Computed properties of Ge3Bi2Se3Te3 (R3m)

Ge3Bi2Se3Te3 was modelled from Ge3Sb2Se3Te3 (R3m; itself made from Ge3Sb2Te6 by substitution) by replacing Sb by Bi.

Method
VASP relaxed the cell in r2SCAN+rVV10, with PBE PAW potentials (Ge_d, Se, Te, Bi_d), a 500 eV cutoff, Gaussian smearing of 0.1 eV.

Computing times, on virtual CPUs of a shared Intel Xeon server
Method | k-points | One run
r2SCAN+rVV10 (VASP) | 8×8×8 | 5.5 min on 16 CPUs
SCAN (VASP) | 8×8×8 | 50 min on 2 CPUs
SCAN+rVV10 (VASP) | 8×8×8 | 9 min on 8 CPUs
One run is the wall time to compute the 11-atom cell from scratch, at fixed geometry with those k-points, plus any analysis of its bands, orbitals and charges, which differs between methods.

The density of states is a broadened average over interpolated bands, and can be 20% or more from the value at the Fermi level itself.

Structure
The crystal is trigonal (R3m). Its primitive cell in POSCAR format:
Ge3Bi2Se3Te3
1.0
-4.117 0 0
2.0585 -3.5654 0
2.0585 1.1885 20.9161
Ge Se Bi Te
3 3 2 3
Direct
0.9094 0.4547 0.364
0.4693 0.7347 0.204
0.2965 0.6482 0.9447
0.2038 0.1019 0.3057
0.6413 0.8206 0.4619
0.7642 0.3821 0.1464
0.8324 0.9162 0.7486
0.36 0.18 0.54
0.094 0.547 0.641
0.5584 0.2792 0.8377
0.0086 0.0043 0.013

Properties
Formation energy (eV/atom): r2SCAN+rVV10 gives −0.159
Volume per atom (Å³): r2SCAN+rVV10 gives 27.91
Density of states within 0.4 eV of E_F (states/eV per atom): r2SCAN+rVV10 gives 0.20

It has no band gap in r2SCAN+rVV10.